Relaxed structures: ZrO2

In ZrO2, a fraction x of the O atoms was replaced by S. Every composition used one cell of 12 atoms with 8 of these sites, and the atoms and the lattice relaxed.

ZrO2 (Pnma), relaxed in r2SCAN+D3(BJ)-ATM:
{"group": "Pnma", "cell": {"a": 5.569, "b": 3.34, "c": 6.484}, "sites": [["O", "4c", 0.024, 0.25, 0.1607], ["O", "4c", 0.1397, 0.25, 0.5753], ["Zr", "4c", 0.2474, 0.75, 0.3907]]}

Zr2SO3 (Pmn21), relaxed in PBEsol:
{"group": "Pmn2_1", "cell": {"a": 3.236, "b": 6.16, "c": 7.097}, "sites": [["O", "2a", 0, 0.245, 0.3064], ["O", "2a", 0, 0.3922, 0.9495], ["O", "2a", 0, 0.9102, 0.5597], ["S", "2a", 0, 0.7537, 0.1554], ["Zr", "2a", 0, 0.0267, 0.874], ["Zr", "2a", 0, 0.5783, 0.6549]]}

Zr2SO3 (Pmn21), relaxed in r2SCAN+D3(BJ)-ATM:
{"group": "Pmn2_1", "cell": {"a": 3.256, "b": 6.189, "c": 7.132}, "sites": [["O", "2a", 0, 0.2462, 0.3057], ["O", "2a", 0, 0.3922, 0.9503], ["O", "2a", 0, 0.9084, 0.5584], ["S", "2a", 0, 0.7549, 0.1561], ["Zr", "2a", 0, 0.0276, 0.8754], ["Zr", "2a", 0, 0.5781, 0.6541]]}

Zr4S5O3 (Pm), unstable to distortion according to a learned potential, relaxed in PBEsol:
{"group": "Pm", "cell": {"a": 6.734, "b": 3.43, "c": 9.574, "beta": 98.01}, "sites": [["O", "1a", 0.0249, 0, 0.5055], ["O", "1a", 0.3078, 0, 0.9879], ["O", "1a", 0.4239, 0, 0.5611], ["S", "1a", 0.1767, 0, 0.2581], ["S", "1b", 0.2204, 0.5, 0.7459], ["S", "1b", 0.5998, 0.5, 0.334], ["S", "1b", 0.6699, 0.5, 0.9961], ["S", "1b", 0.7549, 0.5, 0.7113], ["Zr", "1a", 0.4897, 0, 0.8064], ["Zr", "1a", 0.7357, 0, 0.5158], ["Zr", "1b", 0.2438, 0.5, 0.4803], ["Zr", "1b", 0.3524, 0.5, 0.0976]]}

Zr4S5O3 (Pm), unstable to distortion according to a learned potential, relaxed in r2SCAN+D3(BJ)-ATM:
{"group": "Pm", "cell": {"a": 6.756, "b": 3.454, "c": 9.645, "beta": 99.12}, "sites": [["O", "1a", 0.0225, 0, 0.5045], ["O", "1a", 0.3107, 0, 0.9891], ["O", "1a", 0.4221, 0, 0.5578], ["S", "1a", 0.1687, 0, 0.2545], ["S", "1b", 0.2272, 0.5, 0.745], ["S", "1b", 0.6018, 0.5, 0.3346], ["S", "1b", 0.6698, 0.5, 0.0004], ["S", "1b", 0.7571, 0.5, 0.7113], ["Zr", "1a", 0.4957, 0, 0.8096], ["Zr", "1a", 0.7354, 0, 0.5164], ["Zr", "1b", 0.2406, 0.5, 0.4791], ["Zr", "1b", 0.3483, 0.5, 0.0977]]}

Zr2S3O (Pmc21), relaxed in PBEsol:
{"group": "Pmc2_1", "cell": {"a": 3.494, "b": 7.393, "c": 7.213}, "sites": [["O", "2a", 0, 0.2028, 0.1851], ["S", "2a", 0, 0.4082, 0.5385], ["S", "2b", 0.5, 0.0746, 0.4581], ["S", "2b", 0.5, 0.31, 0.8573], ["Zr", "2a", 0, 0.0858, 0.733], ["Zr", "2b", 0.5, 0.3587, 0.228]]}

Zr2S3O (Pmc21), relaxed in r2SCAN+D3(BJ)-ATM:
{"group": "Pmc2_1", "cell": {"a": 3.535, "b": 7.418, "c": 7.264}, "sites": [["O", "2a", 0, 0.2017, 0.1851], ["S", "2a", 0, 0.409, 0.5382], ["S", "2b", 0.5, 0.0733, 0.4582], ["S", "2b", 0.5, 0.3098, 0.8573], ["Zr", "2a", 0, 0.0883, 0.7338], ["Zr", "2b", 0.5, 0.3575, 0.2274]]}

ZrS2 (Pnma), relaxed in r2SCAN:
{"group": "Pnma", "cell": {"a": 6.834, "b": 3.908, "c": 8.154}, "sites": [["S", "4c", 0.0245, 0.25, 0.1563], ["S", "4c", 0.1392, 0.25, 0.576], ["Zr", "4c", 0.2441, 0.75, 0.3813]]}

ZrS2 (Pnma), relaxed in PBEsol:
{"group": "Pnma", "cell": {"a": 6.814, "b": 3.783, "c": 8.109}, "sites": [["S", "4c", 0.0277, 0.25, 0.1558], ["S", "4c", 0.1391, 0.25, 0.5743], ["Zr", "4c", 0.2403, 0.75, 0.3748]]}

ZrS2 (Pnma), relaxed in r2SCAN+D3(BJ)-ATM:
{"group": "Pnma", "cell": {"a": 6.819, "b": 3.885, "c": 8.123}, "sites": [["S", "4c", 0.0255, 0.25, 0.1567], ["S", "4c", 0.1393, 0.25, 0.5753], ["Zr", "4c", 0.2432, 0.75, 0.38]]}
